Magnetic moments of BaMn3SnO9 (P-6c2)

The starting structure is that of BaSnSi3O9 (P-6c2), with Si replaced by Mn.

Method
VASP relaxed the atoms and the lattice in PBE+U, with PBE PAW potentials (O, Mn_pv, Sn_d, Ba_sv_GW), a 520 eV cutoff, Gaussian smearing of 0.05 eV, U = 3.9 eV on Mn d and 4×4×2 k-points along the computed cell's own vectors. r2SCAN was run once at that geometry, with no U, from the same starting spins. The spins are collinear and spin–orbit coupling is left out, so no moment has an orbital part. An atom's moment is the part within a sphere round it, so the atoms' moments needn't add up to the cell's. In a test, such moments on V to Ni lay typically 0.2 to 0.4 μB from measured ordered moments. In a test, a search of spin orders like the one below ended with antiparallel spins for three in four known antiferromagnets, and with parallel ones for seven in eight ferromagnets.

Computing times, on virtual CPUs of a shared Intel Xeon server
Method | k-points | Work | Runs | Total CPU time
PBE+U (VASP) | 4×4×2 | 1 cell of 28 atoms, relaxed | 5 | 4.1 h
r2SCAN (VASP) | 4×4×2 | 1 cell of 28 atoms, fixed geometry | 1 | 72 min
A total includes any relaxation, mostly from another method's geometry, and further runs for band edges, spin states, other properties or references, whose cells and meshes can differ.

A machine-learned potential finds that the relaxed structure, once disturbed, distorts and gains about 44 meV per atom or more. The PBE+U formation energy is against the pure elements, each relaxed by the same method but with no U on Mn. It includes the fitted corrections of Wang et al. (2021) that the Materials Project uses: −0.687 eV for each O and −1.668 eV for each Mn. In a test on known compounds, such values lay typically 0.05 eV per atom from measured enthalpies, and over 0.18 in one case of ten. It doesn't show whether the crystal is stable against other compounds.

Structure
The crystal is hexagonal, P-6c2 (No. 188), with a = 7.138 Å, c = 10.382 Å. These and the sites are of the conventional cell, and the computed one has 28 atoms.

Element | Site | Position | Spin moment in PBE+U (μB) | Spin moment in r2SCAN (μB)
O | 12l | 0.4049, 0.1174, 0.1127 | −0.04 | 0.02
O | 6k | 0.2646, 0.4172, 1/4 | −0.18 | −0.07
Mn | 6k | 0.0255, 0.4490, 1/4 | 3.16 | 2.88
Sn | 2e | 2/3, 1/3, 0 | 0.03 | 0.04
Ba | 2a | 0, 0, 0 | 0.00 | 0.01

Results
Property | Method and value
Net spin moment of the 28-atom cell | PBE+U gives 18.00 μB, r2SCAN gives 18.00 μB
Formation energy | PBE+U gives −1.899 eV/atom
Volume | PBE+U gives 16.36 Å³ per atom

In PBE+U the state given has parallel spins, and a gap at the computed k-points. Its spins started with sizes of 5 μB on Mn. The crystal was first relaxed from a start with parallel spins, and two other patterns of signs were then tried at that geometry. The first state is the one given. The nearest other had antiparallel spins that cancel, and lay 3 meV per atom of Mn above it. So small a difference leaves the true order open. The relaxation kept the symmetry of the atoms and their starting spins. Any distortions of under 0.02 Å were then averaged out.